Relaxed structures: Ca3VN3

In Ca3VN3, every V atom was replaced by Nb or Ta. Each began in the structure of Ca3VN3, and the atoms and the lattice relaxed within its symmetry.

Ca3VN3 (Cmcm), relaxed in r2SCAN (our DFT code):
{"group": "Cmcm", "cell": {"a": 8.491, "b": 10.331, "c": 5.051}, "sites": [["Ca", "4c", 0, 0.1082, 0.75], ["Ca", "8g", 0.2139, 0.3848, 0.75], ["N", "4c", 0, 0.1273, 0.25], ["N", "8g", 0.1928, 0.3759, 0.25], ["V", "4c", 0, 0.3027, 0.25]]}

Ca3VN3 (Cmcm), relaxed in optB88-vdW (CP2K):
{"group": "Cmcm", "cell": {"a": 8.508, "b": 10.35, "c": 5.053}, "sites": [["Ca", "4c", 0, 0.1088, 0.75], ["Ca", "8g", 0.2132, 0.3843, 0.75], ["N", "4c", 0, 0.1268, 0.25], ["N", "8g", 0.1945, 0.3761, 0.25], ["V", "4c", 0, 0.3031, 0.25]]}

Ca3TaN3 (Cmcm), relaxed in PBEsol (VASP):
{"group": "Cmcm", "cell": {"a": 8.705, "b": 10.56, "c": 5.104}, "sites": [["Ca", "4c", 0, 0.1074, 0.75], ["Ca", "8g", 0.2192, 0.3884, 0.75], ["N", "4c", 0, 0.1261, 0.25], ["N", "8g", 0.2048, 0.3828, 0.25], ["Ta", "4c", 0, 0.309, 0.25]]}

Ca3TaN3 (Cmcm), relaxed in optB88-vdW (CP2K):
{"group": "Cmcm", "cell": {"a": 8.765, "b": 10.593, "c": 5.145}, "sites": [["Ca", "4c", 0, 0.1076, 0.75], ["Ca", "8g", 0.219, 0.3876, 0.75], ["N", "4c", 0, 0.1265, 0.25], ["N", "8g", 0.2044, 0.3819, 0.25], ["Ta", "4c", 0, 0.3092, 0.25]]}
